Relaxed structures: Li3PS4

In Li3PS4, every S atom was replaced by O, Se or Te. Each began in the structure of Li3PS4, and the atoms and the lattice relaxed within its symmetry.

Li3PS4 (P-43m), relaxed in r2SCAN (VASP):
{"group": "P-43m", "cell": {"a": 5.966}, "sites": [["Li", "3c", 0, 0.5, 0.5], ["P", "1b", 0.5, 0.5, 0.5], ["S", "4e", 0.302, 0.302, 0.302]]}

Li3PS4 (P-43m), relaxed in PBEsol (VASP):
{"group": "P-43m", "cell": {"a": 5.951}, "sites": [["Li", "3c", 0, 0.5, 0.5], ["P", "1b", 0.5, 0.5, 0.5], ["S", "4e", 0.301, 0.301, 0.301]]}

Li3PS4 (P-43m), relaxed in LDA (Quantum ESPRESSO):
{"group": "P-43m", "cell": {"a": 5.82}, "sites": [["Li", "3c", 0, 0.5, 0.5], ["P", "1b", 0.5, 0.5, 0.5], ["S", "4e", 0.2974, 0.2974, 0.2974]]}

Li3PS4 (P-43m), relaxed in revTPSS (VASP):
{"group": "P-43m", "cell": {"a": 5.968}, "sites": [["Li", "3c", 0, 0.5, 0.5], ["P", "1b", 0.5, 0.5, 0.5], ["S", "4e", 0.301, 0.301, 0.301]]}

Li3PO4 (P-43m), relaxed in r2SCAN (VASP):
{"group": "P-43m", "cell": {"a": 4.953}, "sites": [["Li", "3c", 0, 0.5, 0.5], ["O", "4e", 0.3206, 0.3206, 0.3206], ["P", "1b", 0.5, 0.5, 0.5]]}

Li3PO4 (P-43m), relaxed in PBEsol (VASP):
{"group": "P-43m", "cell": {"a": 4.974}, "sites": [["Li", "3c", 0, 0.5, 0.5], ["O", "4e", 0.32, 0.32, 0.32], ["P", "1b", 0.5, 0.5, 0.5]]}

Li3PO4 (P-43m), relaxed in LDA (Quantum ESPRESSO):
{"group": "P-43m", "cell": {"a": 4.872}, "sites": [["Li", "3c", 0, 0.5, 0.5], ["O", "4e", 0.3184, 0.3184, 0.3184], ["P", "1b", 0.5, 0.5, 0.5]]}

Li3PO4 (P-43m), relaxed in revTPSS (VASP):
{"group": "P-43m", "cell": {"a": 4.958}, "sites": [["Li", "3c", 0, 0.5, 0.5], ["O", "4e", 0.319, 0.319, 0.319], ["P", "1b", 0.5, 0.5, 0.5]]}

Li3PSe4 (P-43m), relaxed in PBEsol (VASP):
{"group": "P-43m", "cell": {"a": 6.232}, "sites": [["Li", "3c", 0, 0.5, 0.5], ["P", "1b", 0.5, 0.5, 0.5], ["Se", "4e", 0.2947, 0.2947, 0.2947]]}

Li3PSe4 (P-43m), relaxed in LDA (Quantum ESPRESSO):
{"group": "P-43m", "cell": {"a": 6.08}, "sites": [["Li", "3c", 0, 0.5, 0.5], ["P", "1b", 0.5, 0.5, 0.5], ["Se", "4e", 0.2908, 0.2908, 0.2908]]}

Li3PSe4 (P-43m), relaxed in revTPSS (VASP):
{"group": "P-43m", "cell": {"a": 6.249}, "sites": [["Li", "3c", 0, 0.5, 0.5], ["P", "1b", 0.5, 0.5, 0.5], ["Se", "4e", 0.2949, 0.2949, 0.2949]]}

Li3PTe4 (P-43m), relaxed in PBEsol (VASP):
{"group": "P-43m", "cell": {"a": 6.735}, "sites": [["Li", "3c", 0, 0.5, 0.5], ["P", "1b", 0.5, 0.5, 0.5], ["Te", "4e", 0.2894, 0.2894, 0.2894]]}

Li3PTe4 (P-43m), relaxed in LDA (Quantum ESPRESSO):
{"group": "P-43m", "cell": {"a": 6.554}, "sites": [["Li", "3c", 0, 0.5, 0.5], ["P", "1b", 0.5, 0.5, 0.5], ["Te", "4e", 0.2846, 0.2846, 0.2846]]}

Li3PTe4 (P-43m), relaxed in revTPSS (VASP):
{"group": "P-43m", "cell": {"a": 6.78}, "sites": [["Li", "3c", 0, 0.5, 0.5], ["P", "1b", 0.5, 0.5, 0.5], ["Te", "4e", 0.2902, 0.2902, 0.2902]]}

Li3PTe4 (P-43m), relaxed in HSE06 (VASP):
{"group": "P-43m", "cell": {"a": 6.834}, "sites": [["Li", "3c", 0, 0.5, 0.5], ["P", "1b", 0.5, 0.5, 0.5], ["Te", "4e", 0.2934, 0.2934, 0.2934]]}

Li3PSe4 (P-43m), held on the lattice of Li3PS4, relaxed in r2SCAN (VASP):
{"group": "P-43m", "cell": {"a": 5.966}, "sites": [["Li", "3c", 0, 0.5, 0.5], ["P", "1b", 0.5, 0.5, 0.5], ["Se", "4e", 0.2858, 0.2858, 0.2858]]}

Li3PSe4 (P-43m), held on the lattice of Li3PS4, relaxed in PBEsol (VASP):
{"group": "P-43m", "cell": {"a": 5.951}, "sites": [["Li", "3c", 0, 0.5, 0.5], ["P", "1b", 0.5, 0.5, 0.5], ["Se", "4e", 0.2846, 0.2846, 0.2846]]}

Li3PSe4 (P-43m), held on the lattice of Li3PS4, relaxed in LDA (Quantum ESPRESSO):
{"group": "P-43m", "cell": {"a": 5.821}, "sites": [["Li", "3c", 0, 0.5, 0.5], ["P", "1b", 0.5, 0.5, 0.5], ["Se", "4e", 0.281, 0.281, 0.281]]}

Li3PSe4 (P-43m), held on the lattice of Li3PS4, relaxed in revTPSS (VASP):
{"group": "P-43m", "cell": {"a": 5.968}, "sites": [["Li", "3c", 0, 0.5, 0.5], ["P", "1b", 0.5, 0.5, 0.5], ["Se", "4e", 0.285, 0.285, 0.285]]}
